Relaxed structures: CdTe

One point defect at a time was put into CdTe: Te vacancy; Cd-on-Te antisite; Cd vacancy. The perfect cell has 32 atoms. Its lattice was held, and the atoms relaxed.

A neutral Te vacancy in CdTe (F-43m), 32-atom cell, relaxed in r2SCAN (VASP):
{"group": "Fmm2", "cell": {"a": 18.549, "b": 18.549, "c": 13.116}, "sites": [["Cd", "8c", 0, 0.1274, 0.3779], ["Cd", "8c", 0, 0.15, 0.8505], ["Cd", "8d", 0.0762, 0, 0.1154], ["Cd", "8d", 0.1308, 0, 0.6174], ["Cd", "16e", 0.13, 0.2454, 0.1301], ["Cd", "16e", 0.2472, 0.1187, 0.3812], ["Te", "4a", 0, 0, 0.5016], ["Te", "8b", 0.25, 0.25, 0.4969], ["Te", "8c", 0, 0.249, 0.0093], ["Te", "8d", 0.2329, 0, 0.0132], ["Te", "16e", 0.124, 0.12, 0.2515], ["Te", "16e", 0.1288, 0.1243, 0.7485]]}

A neutral Cd-on-Te antisite in CdTe (F-43m), 32-atom cell, spin-polarized, relaxed in r2SCAN (VASP):
{"group": "I-43m", "cell": {"a": 13.116}, "sites": [["Cd", "2a", 0, 0, 0], ["Cd", "8c", 0.1252, 0.1252, 0.1252], ["Cd", "24g", 0.1244, 0.3748, 0.3748], ["Te", "6b", 0, 0, 0.5], ["Te", "24g", 0.0009, 0.25, 0.75]]}

A neutral Cd vacancy in CdTe (F-43m), 32-atom cell, spin-polarized, relaxed in r2SCAN (VASP):
{"group": "I-43m", "cell": {"a": 13.116}, "sites": [["Cd", "6b", 0, 0, 0.5], ["Cd", "24g", 0.0051, 0.2454, 0.7546], ["Te", "8c", 0.1145, 0.1145, 0.8855], ["Te", "24g", 0.1257, 0.1257, 0.3737]]}
